Relaxed structures: Hf2RuRh

In Hf2RuRh, every Rh atom was replaced by Ni, Cu or Pd. Each began in the structure of Hf2RuRh, and the atoms and the lattice relaxed within its symmetry.

Hf2RuRh (P4/mmm), relaxed in LDA (VASP):
{"group": "P4/mmm", "cell": {"a": 3.203, "c": 6.331}, "sites": [["Hf", "2g", 0, 0, 0.2489], ["Rh", "1d", 0.5, 0.5, 0.5], ["Ru", "1c", 0.5, 0.5, 0]]}

Hf2RuNi (P4/mmm), relaxed in LDA (VASP):
{"group": "P4/mmm", "cell": {"a": 3.144, "c": 6.304}, "sites": [["Hf", "2g", 0, 0, 0.2547], ["Ni", "1d", 0.5, 0.5, 0.5], ["Ru", "1c", 0.5, 0.5, 0]]}

Hf2RuNi (P4/mmm), relaxed in r2SCAN (our DFT code):
{"group": "P4/mmm", "cell": {"a": 3.192, "c": 6.425}, "sites": [["Hf", "2g", 0, 0, 0.2542], ["Ni", "1d", 0.5, 0.5, 0.5], ["Ru", "1c", 0.5, 0.5, 0]]}

Hf2RuCu (P4/mmm), relaxed in LDA (VASP):
{"group": "P4/mmm", "cell": {"a": 3.162, "c": 6.395}, "sites": [["Cu", "1d", 0.5, 0.5, 0.5], ["Hf", "2g", 0, 0, 0.2501], ["Ru", "1c", 0.5, 0.5, 0]]}

Hf2RuCu (P4/mmm), relaxed in r2SCAN (our DFT code):
{"group": "P4/mmm", "cell": {"a": 3.211, "c": 6.528}, "sites": [["Cu", "1d", 0.5, 0.5, 0.5], ["Hf", "2g", 0, 0, 0.2496], ["Ru", "1c", 0.5, 0.5, 0]]}

Hf2RuPd (P4/mmm), relaxed in LDA (VASP):
{"group": "P4/mmm", "cell": {"a": 3.171, "c": 6.622}, "sites": [["Hf", "2g", 0, 0, 0.2413], ["Pd", "1d", 0.5, 0.5, 0.5], ["Ru", "1c", 0.5, 0.5, 0]]}

Hf2RuPd (P4/mmm), relaxed in r2SCAN (our DFT code):
{"group": "P4/mmm", "cell": {"a": 3.229, "c": 6.704}, "sites": [["Hf", "2g", 0, 0, 0.2423], ["Pd", "1d", 0.5, 0.5, 0.5], ["Ru", "1c", 0.5, 0.5, 0]]}

Hf2RuNi (P4/mmm), held on the lattice of Hf2RuRh, relaxed in PBEsol (our DFT code):
{"group": "P4/mmm", "cell": {"a": 3.228, "c": 6.407}, "sites": [["Hf", "2g", 0, 0, 0.2535], ["Ni", "1d", 0.5, 0.5, 0.5], ["Ru", "1c", 0.5, 0.5, 0]]}

Hf2RuNi (P4/mmm), held on the lattice of Hf2RuRh, relaxed in LDA (VASP):
{"group": "P4/mmm", "cell": {"a": 3.203, "c": 6.33}, "sites": [["Hf", "2g", 0, 0, 0.254], ["Ni", "1d", 0.5, 0.5, 0.5], ["Ru", "1c", 0.5, 0.5, 0]]}

Hf2RuNi (P4/mmm), held on the lattice of Hf2RuRh, relaxed in r2SCAN (our DFT code):
{"group": "P4/mmm", "cell": {"a": 3.25, "c": 6.444}, "sites": [["Hf", "2g", 0, 0, 0.2537], ["Ni", "1d", 0.5, 0.5, 0.5], ["Ru", "1c", 0.5, 0.5, 0]]}
